Relaxed structures: Pd2AgSn2

One point defect at a time was put into Pd2AgSn2: Pd vacancy (next to 3 Ag, 3 Pd and 5 Sn); Sn-on-Pd antisite (next to 3 Ag, 3 Pd and 5 Sn); Pd-on-Ag antisite. The perfect cell has 30 atoms. Its lattice was held, and the atoms relaxed.

A neutral Pd vacancy (next to 3 Ag, 3 Pd and 5 Sn) in Pd2AgSn2 (P3m1), 30-atom cell, relaxed in PBEsol (VASP):
{"group": "P31m", "cell": {"a": 7.68, "c": 11.205}, "sites": [["Ag", "3c", 0, 0.3172, 0.4974], ["Ag", "3c", 0, 0.3326, 0.9926], ["Pd", "1a", 0, 0, 0.1086], ["Pd", "2b", "1/3", "2/3", 0.1093], ["Pd", "2b", "1/3", "2/3", 0.6112], ["Pd", "3c", 0, 0.3374, 0.2511], ["Pd", "3c", 0, 0.3417, 0.7466], ["Sn", "1a", 0, 0, 0.3665], ["Sn", "1a", 0, 0, 0.8602], ["Sn", "2b", "1/3", "2/3", 0.3677], ["Sn", "2b", "1/3", "2/3", 0.8638], ["Sn", "3c", 0, 0.6683, 0.1593], ["Sn", "3c", 0, 0.6893, 0.6534]]}

A neutral Sn-on-Pd antisite (next to 3 Ag, 3 Pd and 5 Sn) in Pd2AgSn2 (P3m1), 30-atom cell, relaxed in PBEsol (VASP):
{"group": "P31m", "cell": {"a": 7.68, "c": 11.205}, "sites": [["Ag", "3c", 0, 0.3394, 0.9929], ["Ag", "3c", 0, 0.3457, 0.4911], ["Pd", "1a", 0, 0, 0.1052], ["Pd", "2b", "1/3", "2/3", 0.1113], ["Pd", "2b", "1/3", "2/3", 0.6024], ["Pd", "3c", 0, 0.3087, 0.7475], ["Pd", "3c", 0, 0.3338, 0.2477], ["Sn", "1a", 0, 0, 0.3444], ["Sn", "1a", 0, 0, 0.5951], ["Sn", "1a", 0, 0, 0.8747], ["Sn", "2b", "1/3", "2/3", 0.3612], ["Sn", "2b", "1/3", "2/3", 0.8681], ["Sn", "3c", 0, 0.6406, 0.6797], ["Sn", "3c", 0, 0.6662, 0.1558]]}

A neutral Pd-on-Ag antisite in Pd2AgSn2 (P3m1), 30-atom cell, relaxed in PBEsol (VASP):
{"group": "P31m", "cell": {"a": 7.68, "c": 11.205}, "sites": [["Ag", "1a", 0, 0, 0.4922], ["Ag", "2b", "1/3", "2/3", 0.4934], ["Ag", "2b", "1/3", "2/3", 0.9923], ["Pd", "1a", 0, 0, 0.2478], ["Pd", "1a", 0, 0, 0.7453], ["Pd", "1a", 0, 0, 0.9951], ["Pd", "2b", "1/3", "2/3", 0.2475], ["Pd", "2b", "1/3", "2/3", 0.7494], ["Pd", "3c", 0, 0.6593, 0.1134], ["Pd", "3c", 0, 0.6677, 0.6105], ["Sn", "3c", 0, 0.3259, 0.1494], ["Sn", "3c", 0, 0.3355, 0.6597], ["Sn", "3c", 0, 0.6653, 0.3656], ["Sn", "3c", 0, 0.6803, 0.8696]]}
